Relaxed structures: Pd2Se3S

Biaxial strain was applied to Pd2Se3S in the (001) plane. Positive strain is tensile. Indices refer to the conventional cell of the ordered crystal (P21). The atoms and the rest of the lattice relaxed, so that the only stress is the imposed one.

Pd2Se3S (P21), -1.5% biaxial strain in the (001) plane, relaxed in rev-vdW-DF2 (VASP):
{"group": "P2_1", "cell": {"a": 5.797, "b": 5.701, "c": 7.566, "beta": 90.47}, "sites": [["Pd", "2a", 0.2503, 0.9939, 0.0031], ["Pd", "2a", 0.2582, 0.5113, 0.4993], ["S", "2a", 0.3669, 0.8955, 0.5839], ["Se", "2a", 0.1348, 0.6002, 0.1035], ["Se", "2a", 0.1352, 0.1146, 0.405], ["Se", "2a", 0.3641, 0.3845, 0.8939]]}

Pd2Se3S (P21), -0.75% biaxial strain in the (001) plane, relaxed in rev-vdW-DF2 (VASP):
{"group": "P2_1", "cell": {"a": 5.842, "b": 5.744, "c": 7.392, "beta": 90.62}, "sites": [["Pd", "2a", 0.2502, 0.9953, 0.0032], ["Pd", "2a", 0.2583, 0.51, 0.4991], ["S", "2a", 0.367, 0.8937, 0.5841], ["Se", "2a", 0.1346, 0.6028, 0.1039], ["Se", "2a", 0.135, 0.1137, 0.4047], ["Se", "2a", 0.3645, 0.3845, 0.8936]]}

Pd2Se3S (P21), +0.75% biaxial strain in the (001) plane, relaxed in rev-vdW-DF2 (VASP):
{"group": "P2_1", "cell": {"a": 5.93, "b": 5.831, "c": 7.139, "beta": 90.75}, "sites": [["Pd", "2a", 0.2502, 0.9965, 0.0034], ["Pd", "2a", 0.2585, 0.5088, 0.4989], ["S", "2a", 0.3671, 0.8915, 0.5843], ["Se", "2a", 0.1339, 0.6061, 0.1039], ["Se", "2a", 0.135, 0.1133, 0.4045], ["Se", "2a", 0.3656, 0.3837, 0.8939]]}

Pd2Se3S (P21), +1.5% biaxial strain in the (001) plane, relaxed in rev-vdW-DF2 (VASP):
{"group": "P2_1", "cell": {"a": 5.974, "b": 5.875, "c": 6.972, "beta": 90.86}, "sites": [["Pd", "2a", 0.2502, 0.9971, 0.003], ["Pd", "2a", 0.2586, 0.5081, 0.4987], ["S", "2a", 0.3664, 0.8911, 0.5859], ["Se", "2a", 0.1341, 0.6075, 0.1053], ["Se", "2a", 0.1355, 0.1124, 0.4035], ["Se", "2a", 0.3655, 0.3839, 0.8928]]}

Pd2Se3S (P21), +1.5% biaxial strain in the (001) plane, other dimensions held, relaxed in rev-vdW-DF2 (VASP):
{"group": "P2_1", "cell": {"a": 5.974, "b": 5.875, "c": 7.262, "beta": 90.7}, "sites": [["Pd", "2a", 0.25, 0.997, 0.0035], ["Pd", "2a", 0.2583, 0.5082, 0.4989], ["S", "2a", 0.368, 0.8899, 0.58], ["Se", "2a", 0.1328, 0.6078, 0.1002], ["Se", "2a", 0.1342, 0.1141, 0.4079], ["Se", "2a", 0.3667, 0.383, 0.8979]]}
